Relaxed structures: Pt3SSe2Te3

A uniaxial stress strained Pt3SSe2Te3 along [1-100]. Positive strain is tensile. Indices refer to the conventional cell of the ordered crystal (P3m1). The atoms and the rest of the lattice relaxed, so that the only stress is the imposed one.

Pt3SSe2Te3 (P3m1), relaxed in r2SCAN+D3(BJ) (our DFT code):
{"group": "P3m1", "cell": {"a": 3.869, "c": 15.537}, "sites": [["Pt", "1b", "1/3", "2/3", 0.3543], ["Pt", "1b", "1/3", "2/3", 0.654], ["Pt", "1b", "1/3", "2/3", 0.9865], ["S", "1a", 0, 0, 0.5802], ["Se", "1a", 0, 0, 0.9041], ["Se", "1c", "2/3", "1/3", 0.4364], ["Te", "1a", 0, 0, 0.2649], ["Te", "1c", "2/3", "1/3", 0.0771], ["Te", "1c", "2/3", "1/3", 0.7424]]}

Pt3SSe2Te3 (P3m1), relaxed in HSE06+D3(BJ) (our DFT code):
{"group": "P3m1", "cell": {"a": 3.847, "c": 14.434}, "sites": [["Pt", "1b", "1/3", "2/3", 0.3499], ["Pt", "1b", "1/3", "2/3", 0.6538], ["Pt", "1b", "1/3", "2/3", 0.9902], ["S", "1a", 0, 0, 0.5767], ["Se", "1a", 0, 0, 0.9038], ["Se", "1c", "2/3", "1/3", 0.4366], ["Te", "1a", 0, 0, 0.2563], ["Te", "1c", "2/3", "1/3", 0.0855], ["Te", "1c", "2/3", "1/3", 0.7472]]}

Pt3SSe2Te3 (P3m1), +1% uniaxial strain along [1-100], relaxed in r2SCAN+D3(BJ) (our DFT code):
{"group": "Cm", "cell": {"a": 6.771, "b": 3.861, "c": 15.374, "beta": 90.45}, "sites": [["Pt", "2a", 0.1659, 0.5, 0.3458], ["Pt", "2a", 0.1664, 0.5, 0.012], ["Pt", "2a", 0.1674, 0.5, 0.6474], ["S", "2a", 0.0002, 0, 0.4199], ["Se", "2a", 0.0004, 0, 0.0949], ["Se", "2a", 0.3335, 0, 0.5647], ["Te", "2a", 0.0009, 0, 0.737], ["Te", "2a", 0.3324, 0, 0.2571], ["Te", "2a", 0.3328, 0, 0.9212]]}

Pt3SSe2Te3 (P3m1), +1% uniaxial strain along [1-100], relaxed in rVV10 (VASP):
{"group": "Cm", "cell": {"a": 6.938, "b": 3.955, "c": 15.613, "beta": 90.42}, "sites": [["Pt", "2a", 0.1659, 0.5, 0.346], ["Pt", "2a", 0.1664, 0.5, 0.0112], ["Pt", "2a", 0.1674, 0.5, 0.6479], ["S", "2a", 0.0003, 0, 0.4204], ["Se", "2a", 0.0004, 0, 0.0952], ["Se", "2a", 0.3335, 0, 0.5644], ["Te", "2a", 0.0009, 0, 0.738], ["Te", "2a", 0.3324, 0, 0.2568], ["Te", "2a", 0.3328, 0, 0.92]]}

Pt3SSe2Te3 (P3m1), +2% uniaxial strain along [1-100], relaxed in r2SCAN+D3(BJ) (our DFT code):
{"group": "Cm", "cell": {"a": 6.838, "b": 3.851, "c": 15.263, "beta": 90.9}, "sites": [["Pt", "2a", 0.1652, 0.5, 0.3456], ["Pt", "2a", 0.1662, 0.5, 0.0113], ["Pt", "2a", 0.1681, 0.5, 0.6482], ["S", "2a", 0.0006, 0, 0.4199], ["Se", "2a", 0.001, 0, 0.0945], ["Se", "2a", 0.3335, 0, 0.5653], ["Te", "2a", 0.0018, 0, 0.7378], ["Te", "2a", 0.3314, 0, 0.2568], ["Te", "2a", 0.3322, 0, 0.9205]]}

Pt3SSe2Te3 (P3m1), +2% uniaxial strain along [1-100], relaxed in rVV10 (our DFT code):
{"group": "Cm", "cell": {"a": 6.994, "b": 3.937, "c": 15.5, "beta": 90.82}, "sites": [["Pt", "2a", 0.165, 0.5, 0.3458], ["Pt", "2a", 0.1662, 0.5, 0.011], ["Pt", "2a", 0.1681, 0.5, 0.6483], ["S", "2a", 0.0008, 0, 0.4204], ["Se", "2a", 0.001, 0, 0.0949], ["Se", "2a", 0.3335, 0, 0.5649], ["Te", "2a", 0.0017, 0, 0.7384], ["Te", "2a", 0.3314, 0, 0.2566], ["Te", "2a", 0.3324, 0, 0.9198]]}

Pt3SSe2Te3 (P3m1), +2% uniaxial strain along [1-100], relaxed in HSE06+D3(BJ) (our DFT code):
{"group": "Cm", "cell": {"a": 6.799, "b": 3.823, "c": 14.308, "beta": 90.85}, "sites": [["Pt", "2a", 0.1654, 0.5, 0.3459], ["Pt", "2a", 0.1663, 0.5, 0.0096], ["Pt", "2a", 0.1678, 0.5, 0.6505], ["S", "2a", 0.0003, 0, 0.423], ["Se", "2a", 0.0005, 0, 0.096], ["Se", "2a", 0.3337, 0, 0.5638], ["Te", "2a", 0.0011, 0, 0.7438], ["Te", "2a", 0.3321, 0, 0.2528], ["Te", "2a", 0.3327, 0, 0.9145]]}

Pt3SSe2Te3 (P3m1), +3% uniaxial strain along [1-100], relaxed in r2SCAN+D3(BJ) (our DFT code):
{"group": "Cm", "cell": {"a": 6.906, "b": 3.841, "c": 15.176, "beta": 91.36}, "sites": [["Pt", "2a", 0.1643, 0.5, 0.3454], ["Pt", "2a", 0.1661, 0.5, 0.0109], ["Pt", "2a", 0.1688, 0.5, 0.6488], ["S", "2a", 0.0013, 0, 0.4198], ["Se", "2a", 0.002, 0, 0.0943], ["Se", "2a", 0.3332, 0, 0.5657], ["Te", "2a", 0.0028, 0, 0.7383], ["Te", "2a", 0.3301, 0, 0.2566], ["Te", "2a", 0.3315, 0, 0.9201]]}

Pt3SSe2Te3 (P3m1), +3% uniaxial strain along [1-100], relaxed in rVV10 (our DFT code):
{"group": "Cm", "cell": {"a": 7.062, "b": 3.927, "c": 15.425, "beta": 91.23}, "sites": [["Pt", "2a", 0.1642, 0.5, 0.3457], ["Pt", "2a", 0.166, 0.5, 0.0107], ["Pt", "2a", 0.1687, 0.5, 0.6487], ["S", "2a", 0.0016, 0, 0.4203], ["Se", "2a", 0.0019, 0, 0.0947], ["Se", "2a", 0.3332, 0, 0.5651], ["Te", "2a", 0.0025, 0, 0.7386], ["Te", "2a", 0.3302, 0, 0.2566], ["Te", "2a", 0.3317, 0, 0.9196]]}

Pt3SSe2Te3 (P3m1), +3% uniaxial strain along [1-100], relaxed in HSE06+D3(BJ) (our DFT code):
{"group": "Cm", "cell": {"a": 6.866, "b": 3.811, "c": 14.257, "beta": 91.22}, "sites": [["Pt", "2a", 0.1645, 0.5, 0.3459], ["Pt", "2a", 0.1661, 0.5, 0.0096], ["Pt", "2a", 0.1687, 0.5, 0.6506], ["S", "2a", 0.0002, 0, 0.4228], ["Se", "2a", 0.0008, 0, 0.0959], ["Se", "2a", 0.3342, 0, 0.564], ["Te", "2a", 0.0019, 0, 0.7437], ["Te", "2a", 0.3313, 0, 0.2529], ["Te", "2a", 0.3324, 0, 0.9146]]}

Pt3SSe2Te3 (P3m1), +3% uniaxial strain along [1-100], other dimensions held, relaxed in r2SCAN+D3(BJ) (our DFT code):
{"group": "Cm", "cell": {"a": 6.906, "b": 3.871, "c": 15.493, "beta": 90.0}, "sites": [["Pt", "2a", 0.1639, 0.5, 0.3454], ["Pt", "2a", 0.1675, 0.5, 0.013], ["Pt", "2a", 0.1676, 0.5, 0.6465], ["S", "2a", 0.4973, 0.5, 0.4183], ["Se", "2a", 0.3357, 0, 0.5653], ["Se", "2a", 0.4998, 0.5, 0.0945], ["Te", "2a", 0.3335, 0, 0.2587], ["Te", "2a", 0.3367, 0, 0.9241], ["Te", "2a", 0.498, 0.5, 0.7342]]}

Pt3SSe2Te3 (P3m1), +3% uniaxial strain along [1-100], other dimensions held, relaxed in rVV10 (our DFT code):
{"group": "Cm", "cell": {"a": 7.062, "b": 3.959, "c": 15.669, "beta": 90.0}, "sites": [["Pt", "2a", 0.1633, 0.5, 0.3455], ["Pt", "2a", 0.1665, 0.5, 0.0114], ["Pt", "2a", 0.1691, 0.5, 0.648], ["S", "2a", 0.4972, 0.5, 0.4191], ["Se", "2a", 0.337, 0, 0.5658], ["Se", "2a", 0.4991, 0.5, 0.0939], ["Te", "2a", 0.3326, 0, 0.258], ["Te", "2a", 0.3356, 0, 0.9218], ["Te", "2a", 0.4996, 0.5, 0.7365]]}

Pt3SSe2Te3 (P3m1), +3% uniaxial strain along [1-100], other dimensions held, relaxed in HSE06+D3(BJ) (our DFT code):
{"group": "Cm", "cell": {"a": 6.866, "b": 3.849, "c": 14.436, "beta": 90.0}, "sites": [["Pt", "2a", 0.1641, 0.5, 0.3454], ["Pt", "2a", 0.166, 0.5, 0.0096], ["Pt", "2a", 0.169, 0.5, 0.6509], ["S", "2a", 0.4975, 0.5, 0.4213], ["Se", "2a", 0.3369, 0, 0.5654], ["Se", "2a", 0.4984, 0.5, 0.0948], ["Te", "2a", 0.3334, 0, 0.2538], ["Te", "2a", 0.335, 0, 0.916], ["Te", "2a", 0.4996, 0.5, 0.7427]]}
